Relaxed structures: ZrVAg

Hydrostatic pressure was applied to ZrVAg. The atoms and the lattice relaxed at each pressure.

ZrVAg (P4/nmm), relaxed in AM05 (VASP):
{"group": "P4/nmm", "origin": 2, "cell": {"a": 3.057, "c": 11.063}, "sites": [["Ag", "2c", 0.25, 0.25, 0.4166], ["V", "2c", 0.25, 0.25, 0.0569], ["Zr", "2c", 0.25, 0.25, 0.7757]]}

ZrVAg (P4/nmm), relaxed in r2SCAN-L (VASP):
{"group": "P4/nmm", "origin": 2, "cell": {"a": 3.099, "c": 11.273}, "sites": [["Ag", "2c", 0.25, 0.25, 0.4155], ["V", "2c", 0.25, 0.25, 0.0569], ["Zr", "2c", 0.25, 0.25, 0.7779]]}

ZrVAg (P4/nmm), at 2.5 GPa, relaxed in r2SCAN (our DFT code):
{"group": "P4/nmm", "origin": 2, "cell": {"a": 3.069, "c": 11.12}, "sites": [["Ag", "2c", 0.25, 0.25, 0.4169], ["V", "2c", 0.25, 0.25, 0.057], ["Zr", "2c", 0.25, 0.25, 0.776]]}

ZrVAg (P4/nmm), at 2.5 GPa, relaxed in PBEsol (our DFT code):
{"group": "P4/nmm", "origin": 2, "cell": {"a": 3.038, "c": 10.989}, "sites": [["Ag", "2c", 0.25, 0.25, 0.4168], ["V", "2c", 0.25, 0.25, 0.0571], ["Zr", "2c", 0.25, 0.25, 0.7748]]}

ZrVAg (P4/nmm), at 2.5 GPa, relaxed in AM05 (VASP):
{"group": "P4/nmm", "origin": 2, "cell": {"a": 3.039, "c": 10.981}, "sites": [["Ag", "2c", 0.25, 0.25, 0.4169], ["V", "2c", 0.25, 0.25, 0.0572], ["Zr", "2c", 0.25, 0.25, 0.7749]]}

ZrVAg (P4/nmm), at 2.5 GPa, relaxed in r2SCAN-L (VASP):
{"group": "P4/nmm", "origin": 2, "cell": {"a": 3.078, "c": 11.183}, "sites": [["Ag", "2c", 0.25, 0.25, 0.4159], ["V", "2c", 0.25, 0.25, 0.0572], ["Zr", "2c", 0.25, 0.25, 0.7768]]}

ZrVAg (P4/nmm), at 5 GPa, relaxed in r2SCAN (our DFT code):
{"group": "P4/nmm", "origin": 2, "cell": {"a": 3.051, "c": 11.044}, "sites": [["Ag", "2c", 0.25, 0.25, 0.4171], ["V", "2c", 0.25, 0.25, 0.0573], ["Zr", "2c", 0.25, 0.25, 0.7753]]}

ZrVAg (P4/nmm), at 5 GPa, relaxed in PBEsol (our DFT code):
{"group": "P4/nmm", "origin": 2, "cell": {"a": 3.021, "c": 10.92}, "sites": [["Ag", "2c", 0.25, 0.25, 0.417], ["V", "2c", 0.25, 0.25, 0.0574], ["Zr", "2c", 0.25, 0.25, 0.7743]]}

ZrVAg (P4/nmm), at 5 GPa, relaxed in AM05 (VASP):
{"group": "P4/nmm", "origin": 2, "cell": {"a": 3.022, "c": 10.909}, "sites": [["Ag", "2c", 0.25, 0.25, 0.4171], ["V", "2c", 0.25, 0.25, 0.0575], ["Zr", "2c", 0.25, 0.25, 0.7743]]}

ZrVAg (P4/nmm), at 5 GPa, relaxed in r2SCAN-L (VASP):
{"group": "P4/nmm", "origin": 2, "cell": {"a": 3.059, "c": 11.106}, "sites": [["Ag", "2c", 0.25, 0.25, 0.4163], ["V", "2c", 0.25, 0.25, 0.0575], ["Zr", "2c", 0.25, 0.25, 0.776]]}

ZrVAg (P4/nmm), at 7.5 GPa, relaxed in r2SCAN (our DFT code):
{"group": "P4/nmm", "origin": 2, "cell": {"a": 3.034, "c": 10.976}, "sites": [["Ag", "2c", 0.25, 0.25, 0.4173], ["V", "2c", 0.25, 0.25, 0.0575], ["Zr", "2c", 0.25, 0.25, 0.7747]]}

ZrVAg (P4/nmm), at 7.5 GPa, relaxed in PBEsol (our DFT code):
{"group": "P4/nmm", "origin": 2, "cell": {"a": 3.005, "c": 10.857}, "sites": [["Ag", "2c", 0.25, 0.25, 0.4171], ["V", "2c", 0.25, 0.25, 0.0576], ["Zr", "2c", 0.25, 0.25, 0.7738]]}

ZrVAg (P4/nmm), at 7.5 GPa, relaxed in AM05 (VASP):
{"group": "P4/nmm", "origin": 2, "cell": {"a": 3.006, "c": 10.846}, "sites": [["Ag", "2c", 0.25, 0.25, 0.4172], ["V", "2c", 0.25, 0.25, 0.0577], ["Zr", "2c", 0.25, 0.25, 0.7738]]}

ZrVAg (P4/nmm), at 7.5 GPa, relaxed in r2SCAN-L (VASP):
{"group": "P4/nmm", "origin": 2, "cell": {"a": 3.041, "c": 11.033}, "sites": [["Ag", "2c", 0.25, 0.25, 0.4166], ["V", "2c", 0.25, 0.25, 0.0577], ["Zr", "2c", 0.25, 0.25, 0.7753]]}
